Relaxed structures: TiTaW2

A uniaxial stress strained TiTaW2 along [11-20]. Positive strain is tensile. Indices refer to the conventional cell of the ordered crystal (P-3m1). On the cubic axes of the simpler crystal in which Ti and W aren't told apart, [11-20] is of the type <110>. The atoms and the rest of the lattice relaxed, so that the only stress is the imposed one.

TiTaW2 (P-3m1), relaxed in PBEsol (VASP):
{"group": "P-3m1", "cell": {"a": 4.5, "c": 11.02}, "sites": [["Ta", "1b", 0, 0, 0.5], ["Ta", "2d", "1/3", "2/3", 0.8369], ["Ti", "1a", 0, 0, 0], ["Ti", "2d", "1/3", "2/3", 0.5805], ["W", "2c", 0, 0, 0.2549], ["W", "2d", "1/3", "2/3", 0.0863], ["W", "2d", "1/3", "2/3", 0.3293]]}

TiTaW2 (P-3m1), relaxed in LAK (VASP):
{"group": "P-3m1", "cell": {"a": 4.588, "c": 11.199}, "sites": [["Ta", "1b", 0, 0, 0.5], ["Ta", "2d", "1/3", "2/3", 0.8389], ["Ti", "1a", 0, 0, 0], ["Ti", "2d", "1/3", "2/3", 0.5803], ["W", "2c", 0, 0, 0.2559], ["W", "2d", "1/3", "2/3", 0.0877], ["W", "2d", "1/3", "2/3", 0.3259]]}

TiTaW2 (P-3m1), -1% uniaxial strain along [11-20], relaxed in PBEsol (VASP):
{"group": "C2/m", "cell": {"a": 7.829, "b": 4.455, "c": 11.047, "beta": 90.12}, "sites": [["Ta", "2d", 0, 0.5, 0.5], ["Ta", "4i", 0.1669, 0, 0.8369], ["Ti", "2b", 0, 0.5, 0], ["Ti", "4i", 0.1673, 0, 0.5804], ["W", "4i", 0.0001, 0.5, 0.745], ["W", "4i", 0.1663, 0, 0.3293], ["W", "4i", 0.1665, 0, 0.0863]]}

TiTaW2 (P-3m1), -1% uniaxial strain along [11-20], relaxed in LAK (VASP):
{"group": "C2/m", "cell": {"a": 7.994, "b": 4.543, "c": 11.22, "beta": 90.04}, "sites": [["Ta", "2d", 0, 0.5, 0.5], ["Ta", "4i", 0.1673, 0, 0.8387], ["Ti", "2b", 0, 0.5, 0], ["Ti", "4i", 0.1685, 0, 0.58], ["W", "4i", 0.0003, 0.5, 0.7439], ["W", "4i", 0.1653, 0, 0.326], ["W", "4i", 0.1665, 0, 0.0877]]}

TiTaW2 (P-3m1), +1% uniaxial strain along [11-20], relaxed in PBEsol (VASP):
{"group": "C2/m", "cell": {"a": 7.761, "b": 4.545, "c": 10.991, "beta": 90.11}, "sites": [["Ta", "2c", 0, 0, 0.5], ["Ta", "4i", 0.1664, 0.5, 0.163], ["Ti", "2a", 0, 0, 0], ["Ti", "4i", 0.166, 0.5, 0.4194], ["W", "4i", 0.0002, 0, 0.7453], ["W", "4i", 0.1668, 0.5, 0.9137], ["W", "4i", 0.1671, 0.5, 0.6708]]}

TiTaW2 (P-3m1), +1% uniaxial strain along [11-20], relaxed in LAK (VASP):
{"group": "C2/m", "cell": {"a": 7.903, "b": 4.634, "c": 11.181, "beta": 90.06}, "sites": [["Ta", "2c", 0, 0, 0.5], ["Ta", "4i", 0.1659, 0.5, 0.1612], ["Ti", "2a", 0, 0, 0], ["Ti", "4i", 0.1647, 0.5, 0.4202], ["W", "4i", 0.0004, 0, 0.7443], ["W", "4i", 0.1668, 0.5, 0.9123], ["W", "4i", 0.1682, 0.5, 0.6741]]}

TiTaW2 (P-3m1), +2% uniaxial strain along [11-20], relaxed in PBEsol (VASP):
{"group": "C2/m", "cell": {"a": 7.73, "b": 4.59, "c": 10.962, "beta": 90.19}, "sites": [["Ta", "2c", 0, 0, 0.5], ["Ta", "4i", 0.1662, 0.5, 0.1629], ["Ti", "2a", 0, 0, 0], ["Ti", "4i", 0.1655, 0.5, 0.4194], ["W", "4i", 0.0003, 0, 0.7455], ["W", "4i", 0.167, 0.5, 0.9137], ["W", "4i", 0.1675, 0.5, 0.6709]]}

TiTaW2 (P-3m1), +2% uniaxial strain along [11-20], relaxed in LAK (VASP):
{"group": "C2/m", "cell": {"a": 7.863, "b": 4.68, "c": 11.165, "beta": 90.13}, "sites": [["Ta", "2c", 0, 0, 0.5], ["Ta", "4i", 0.1655, 0.5, 0.1613], ["Ti", "2a", 0, 0, 0], ["Ti", "4i", 0.1638, 0.5, 0.4202], ["W", "4i", 0.0004, 0, 0.7444], ["W", "4i", 0.1669, 0.5, 0.9123], ["W", "4i", 0.1693, 0.5, 0.6741]]}

TiTaW2 (P-3m1), +2% uniaxial strain along [11-20], other dimensions held, relaxed in PBEsol (VASP):
{"group": "C2/m", "cell": {"a": 7.795, "b": 4.59, "c": 11.019, "beta": 90.0}, "sites": [["Ta", "2c", 0, 0, 0.5], ["Ta", "4i", 0.1662, 0.5, 0.1627], ["Ti", "2a", 0, 0, 0], ["Ti", "4i", 0.1657, 0.5, 0.4193], ["W", "4i", 0.0004, 0, 0.7453], ["W", "4i", 0.1669, 0.5, 0.9135], ["W", "4i", 0.1674, 0.5, 0.6714]]}

TiTaW2 (P-3m1), +2% uniaxial strain along [11-20], other dimensions held, relaxed in LAK (VASP):
{"group": "C2/m", "cell": {"a": 7.947, "b": 4.68, "c": 11.199, "beta": 90.0}, "sites": [["Ta", "2c", 0, 0, 0.5], ["Ta", "4i", 0.1658, 0.5, 0.161], ["Ti", "2a", 0, 0, 0], ["Ti", "4i", 0.1644, 0.5, 0.4202], ["W", "4i", 0.0004, 0, 0.7444], ["W", "4i", 0.1668, 0.5, 0.9122], ["W", "4i", 0.1686, 0.5, 0.6746]]}
